Relaxed structures: Nb2W6Mo3

Films of Nb2W6Mo3 with (110) faces were cut to different thicknesses. Each has the bulk's composition, and bare surfaces. Indices refer to the conventional cell of the ordered crystal (C2/m). The in-plane lattice was held at the bulk's, and all atoms relaxed.

Nb2W6Mo3 (C2/m), relaxed in PBEsol:
{"group": "C2/m", "cell": {"a": 28.511, "b": 4.469, "c": 2.745, "beta": 93.71}, "sites": [["Mo", "2a", 0, 0, 0], ["Mo", "4i", 0.1829, 0, 0.4554], ["Nb", "4i", 0.0465, 0.5, 0.3573], ["W", "4i", 0.093, 0, 0.7265], ["W", "4i", 0.1379, 0.5, 0.0887], ["W", "4i", 0.2274, 0.5, 0.8151]]}

The (110) surface of Nb2W6Mo3 (C2/m), 4.4 Å film, relaxed in r2SCAN:
11
Lattice="2.7624 -0.0016 0 -0.935 14.5053 0 0 0 17.0038" pbc="T T F"
Nb 1.095 0.97 6.689
W 0.102 3.525 7.112
W 1.846 6.03 7.42
Mo 0.875 8.617 7.743
W -0.108 11.267 8.091
Mo 1.828 13.805 8.502
W 1.936 1.84 8.913
Mo 0.953 4.49 9.261
W -0.018 7.076 9.584
W 1.727 9.582 9.892
Nb 0.734 12.137 10.315

The (110) surface of Nb2W6Mo3 (C2/m), 4.4 Å film, relaxed in PBEsol:
11
Lattice="2.7451 -0.0001 0 -0.9211 14.4001 0 0 0 17.0038" pbc="T T F"
Nb 1.065 0.954 6.707
W 0.099 3.492 7.115
W 1.84 5.991 7.42
Mo 0.879 8.561 7.747
W -0.097 11.184 8.082
Mo 1.824 13.707 8.502
W 1.921 1.829 8.922
Mo 0.945 4.452 9.257
W -0.016 7.022 9.584
W 1.725 9.521 9.888
Nb 0.759 12.059 10.297

The (110) surface of Nb2W6Mo3 (C2/m), 8.8 Å film, relaxed in r2SCAN:
22
Lattice="2.7624 -0.0016 0 -0.935 14.5053 0 0 0 21.4186" pbc="T T F"
Nb 1.004 1.051 6.582
W 0.021 3.592 7.015
W 1.818 6.082 7.394
Mo 0.91 8.636 7.76
W -0.006 11.181 8.126
Mo 1.812 13.762 8.435
W 1.859 1.91 8.897
Mo 0.918 4.471 9.319
W -0.017 7.02 9.699
W 1.82 9.568 10.072
Nb 0.908 12.148 10.484
Nb 0.92 0.261 10.934
W 0.008 2.84 11.346
W 1.846 5.388 11.72
Mo 0.911 7.937 12.099
W -0.03 10.499 12.521
Mo 1.844 13.15 12.983
W 1.835 1.227 13.293
Mo 0.918 3.773 13.658
W 0.011 6.326 14.024
W 1.807 8.816 14.403
Nb 0.825 11.357 14.837

The (110) surface of Nb2W6Mo3 (C2/m), 8.8 Å film, relaxed in PBEsol:
22
Lattice="2.7451 -0.0001 0 -0.9211 14.4001 0 0 0 21.4186" pbc="T T F"
Nb 0.989 1.037 6.607
W 0.026 3.558 7.03
W 1.811 6.038 7.403
Mo 0.902 8.567 7.776
W -0.007 11.102 8.136
Mo 1.807 13.665 8.45
W 1.847 1.887 8.912
Mo 0.915 4.434 9.329
W -0.012 6.969 9.706
W 1.815 9.507 10.079
Nb 0.908 12.067 10.486
Nb 0.916 0.253 10.933
W 0.009 2.813 11.339
W 1.836 5.35 11.712
Mo 0.909 7.886 12.09
W -0.022 10.433 12.507
Mo 1.841 13.054 12.968
W 1.831 1.218 13.283
Mo 0.922 3.752 13.642
W 0.013 6.282 14.015
W 1.798 8.761 14.389
Nb 0.835 11.282 14.812

The (110) surface of Nb2W6Mo3 (C2/m), 13.2 Å film, relaxed in r2SCAN:
33
Lattice="2.7624 -0.0016 0 -0.935 14.5053 0 0 0 25.8334" pbc="T T F"
Nb 0.997 1.062 6.556
W 0.012 3.6 7.008
W 1.815 6.085 7.399
Mo 0.894 8.621 7.769
W 0.004 11.162 8.111
Mo 1.821 13.762 8.396
W 1.855 1.914 8.878
Mo 0.912 4.478 9.317
W -0.014 7.025 9.713
W 1.828 9.569 10.084
Nb 0.923 12.139 10.453
Nb 0.913 0.259 10.879
W 0 2.847 11.325
W 1.831 5.392 11.726
Mo 0.905 7.944 12.114
W -0.018 10.493 12.511
Mo 1.828 13.107 12.917
W 1.847 1.216 13.323
Mo 0.924 3.765 13.719
W -0.002 6.318 14.108
W 1.829 8.862 14.508
Nb 0.916 11.45 14.955
Nb -0.029 14.076 15.38
W 0.001 2.141 15.749
W 1.843 4.685 16.121
Mo 0.917 7.232 16.516
W -0.026 9.796 16.955
Mo 1.835 12.452 17.438
W 1.825 0.548 17.723
Mo 0.935 3.089 18.065
W 0.014 5.625 18.434
W 1.817 8.109 18.826
Nb 0.832 10.648 19.278

The (110) surface of Nb2W6Mo3 (C2/m), 13.2 Å film, relaxed in PBEsol:
33
Lattice="2.7451 -0.0001 0 -0.9211 14.4001 0 0 0 25.8334" pbc="T T F"
Nb 0.982 1.047 6.592
W 0.016 3.567 7.032
W 1.807 6.044 7.421
Mo 0.894 8.563 7.799
W 0.006 11.093 8.132
Mo 1.817 13.667 8.425
W 1.842 1.894 8.9
Mo 0.91 4.443 9.333
W -0.009 6.976 9.73
W 1.822 9.509 10.099
Nb 0.921 12.06 10.468
Nb 0.909 0.254 10.89
W 0.002 2.823 11.331
W 1.823 5.353 11.73
Mo 0.904 7.891 12.118
W -0.011 10.425 12.512
Mo 1.824 13.013 12.917
W 1.835 1.201 13.321
Mo 0.92 3.735 13.716
W 0.001 6.274 14.103
W 1.822 8.804 14.502
Nb 0.915 11.372 14.943
Nb -0.019 13.966 15.365
W 0.002 2.117 15.734
W 1.833 4.651 16.104
Mo 0.914 7.183 16.501
W -0.017 9.733 16.933
Mo 1.831 12.359 17.409
W 1.818 0.534 17.701
Mo 0.93 3.064 18.035
W 0.017 5.583 18.412
W 1.808 8.059 18.801
Nb 0.842 10.579 19.242
